Relaxed structures: HfMoN2

Films of HfMoN2 with (11-20) faces were cut to different thicknesses. Each has the bulk's composition, and bare surfaces. The in-plane lattice was held at the bulk's, and all atoms relaxed.

The (11-20) surface of HfMoN2 (P-6m2), 4.4 Å film, relaxed in PBE (Quantum ESPRESSO):
12
Lattice="5.8267 0 0 0 5.1242 0 0 0 15.9588" pbc="T T F"
Hf 2.913 4.417 6.484
N 1.423 0.758 6.617
N 4.404 0.758 6.617
Mo 0 4.393 6.85
Hf 2.913 1.635 7.979
Mo 0 1.782 7.979
N 1.559 3.338 7.979
N 4.267 3.338 7.979
Mo 0 4.393 9.109
N 1.423 0.758 9.341
N 4.404 0.758 9.341
Hf 2.913 4.417 9.475

The (11-20) surface of HfMoN2 (P-6m2), 5.9 Å film, relaxed in PBE (Quantum ESPRESSO):
16
Lattice="5.8267 0 0 0 5.1242 0 0 0 17.4382" pbc="T T F"
Hf 2.913 4.388 6.427
N 1.399 0.726 6.667
N 4.428 0.726 6.667
Mo 0 4.402 6.719
Hf 2.913 1.697 7.907
Mo 0 1.723 7.978
N 1.414 3.418 7.951
N 4.413 3.418 7.951
N 1.414 0.856 9.487
N 4.413 0.856 9.487
Mo 0 4.285 9.46
Hf 2.913 4.259 9.531
Mo 0 1.84 10.719
N 1.399 3.288 10.771
N 4.428 3.288 10.771
Hf 2.913 1.826 11.011

The (11-20) surface of HfMoN2 (P-6m2), 7.4 Å film, relaxed in PBE (Quantum ESPRESSO):
20
Lattice="5.8267 0 0 0 5.1242 0 0 0 18.9176" pbc="T T F"
Hf 2.913 4.403 6.416
N 1.379 0.717 6.662
N 4.447 0.717 6.662
Mo 0 4.377 6.705
Hf 2.913 1.695 7.875
Mo 0 1.735 7.995
N 1.383 3.409 7.988
N 4.443 3.409 7.988
N 1.381 0.89 9.459
N 4.446 0.89 9.459
Mo 0 4.251 9.459
Hf 2.913 4.288 9.459
Mo 0 1.735 10.923
N 1.383 3.409 10.929
N 4.443 3.409 10.929
Hf 2.913 1.695 11.043
Mo 0 4.377 12.213
N 1.379 0.717 12.255
N 4.447 0.717 12.255
Hf 2.913 4.403 12.502

The (11-20) surface of HfMoN2 (P-6m2), 8.9 Å film, relaxed in PBE (Quantum ESPRESSO):
24
Lattice="5.8267 0 0 0 5.1242 0 0 0 20.397" pbc="T T F"
Hf 2.913 4.404 6.401
N 1.382 0.718 6.659
N 4.444 0.718 6.659
Mo 0 4.376 6.717
Hf 2.913 1.703 7.853
Mo 0 1.736 7.988
N 1.374 3.412 7.994
N 4.452 3.412 7.994
Hf 2.913 4.266 9.446
N 1.374 0.868 9.468
N 4.453 0.868 9.468
Mo 0 4.263 9.491
Mo 0 1.701 10.906
N 1.374 3.43 10.929
N 4.453 3.43 10.929
Hf 2.913 1.704 10.951
N 1.374 0.85 12.403
N 4.452 0.85 12.403
Mo 0 4.298 12.409
Hf 2.913 4.265 12.544
Mo 0 1.814 13.68
N 1.382 3.28 13.738
N 4.444 3.28 13.738
Hf 2.913 1.842 13.996
